Relaxed structures: Ta3IrRh2

One point defect at a time was put into Ta3IrRh2: Ta vacancy (next to 8 Rh and 4 Ta); Rh-on-Ta antisite (next to 8 Rh and 4 Ta); Ta vacancy (next to 4 Ir, 4 Rh and 4 Ta). The perfect cell has 24 atoms. Its lattice was held, and the atoms relaxed.

A neutral Ta vacancy (next to 8 Rh and 4 Ta) in Ta3IrRh2 (P4/mmm), 24-atom cell, relaxed in r2SCAN:
{"group": "I4/mmm", "cell": {"a": 5.725, "c": 22.981}, "sites": [["Ir", "8f", 0.25, 0.25, 0.25], ["Rh", "16m", 0.2437, 0.2437, 0.078], ["Ta", "2b", 0, 0, 0.5], ["Ta", "4c", 0, 0.5, 0], ["Ta", "4e", 0, 0, 0.167], ["Ta", "4e", 0, 0, 0.3387], ["Ta", "8g", 0, 0.5, 0.1655]]}

A neutral Ta vacancy (next to 8 Rh and 4 Ta) in Ta3IrRh2 (P4/mmm), 24-atom cell, relaxed in PBEsol:
{"group": "I4/mmm", "cell": {"a": 5.689, "c": 22.929}, "sites": [["Ir", "8f", 0.25, 0.25, 0.25], ["Rh", "16m", 0.2436, 0.2436, 0.0784], ["Ta", "2b", 0, 0, 0.5], ["Ta", "4c", 0, 0.5, 0], ["Ta", "4e", 0, 0, 0.1669], ["Ta", "4e", 0, 0, 0.3387], ["Ta", "8g", 0, 0.5, 0.1654]]}

A neutral Rh-on-Ta antisite (next to 8 Rh and 4 Ta) in Ta3IrRh2 (P4/mmm), 24-atom cell, relaxed in r2SCAN:
{"group": "I4/mmm", "cell": {"a": 5.725, "c": 22.981}, "sites": [["Ir", "8f", 0.25, 0.25, 0.25], ["Rh", "2a", 0, 0, 0], ["Rh", "16m", 0.2467, 0.2467, 0.0817], ["Ta", "2b", 0, 0, 0.5], ["Ta", "4c", 0, 0.5, 0], ["Ta", "4e", 0, 0, 0.1681], ["Ta", "4e", 0, 0, 0.3343], ["Ta", "8g", 0, 0.5, 0.1652]]}

A neutral Rh-on-Ta antisite (next to 8 Rh and 4 Ta) in Ta3IrRh2 (P4/mmm), 24-atom cell, relaxed in PBEsol:
{"group": "I4/mmm", "cell": {"a": 5.689, "c": 22.929}, "sites": [["Ir", "8f", 0.25, 0.25, 0.25], ["Rh", "2a", 0, 0, 0], ["Rh", "16m", 0.2467, 0.2467, 0.0817], ["Ta", "2b", 0, 0, 0.5], ["Ta", "4c", 0, 0.5, 0], ["Ta", "4e", 0, 0, 0.1678], ["Ta", "4e", 0, 0, 0.3343], ["Ta", "8g", 0, 0.5, 0.1652]]}

A neutral Ta vacancy (next to 4 Ir, 4 Rh and 4 Ta) in Ta3IrRh2 (P4/mmm), 24-atom cell, relaxed in r2SCAN:
{"group": "I4mm", "cell": {"a": 5.725, "c": 22.981}, "sites": [["Ir", "8c", 0.2443, 0.2443, 0.2457], ["Rh", "8c", 0.244, 0.244, 0.0871], ["Rh", "8c", 0.2493, 0.2493, 0.4171], ["Ta", "2a", 0, 0, 0.333], ["Ta", "2a", 0, 0, 0.5063], ["Ta", "2a", 0, 0, 0.6656], ["Ta", "2a", 0, 0, 0.8268], ["Ta", "2a", 0, 0, 0.9993], ["Ta", "4b", 0, 0.5, 0.0011], ["Ta", "4b", 0, 0.5, 0.1671], ["Ta", "4b", 0, 0.5, 0.3333]]}

A neutral Ta vacancy (next to 4 Ir, 4 Rh and 4 Ta) in Ta3IrRh2 (P4/mmm), 24-atom cell, relaxed in PBEsol:
{"group": "I4mm", "cell": {"a": 5.689, "c": 22.929}, "sites": [["Ir", "8c", 0.244, 0.244, 0.2461], ["Rh", "8c", 0.2439, 0.2439, 0.0867], ["Rh", "8c", 0.2494, 0.2494, 0.4171], ["Ta", "2a", 0, 0, 0.3335], ["Ta", "2a", 0, 0, 0.5061], ["Ta", "2a", 0, 0, 0.6658], ["Ta", "2a", 0, 0, 0.827], ["Ta", "2a", 0, 0, 0.9993], ["Ta", "4b", 0, 0.5, 0.001], ["Ta", "4b", 0, 0.5, 0.1668], ["Ta", "4b", 0, 0.5, 0.3333]]}
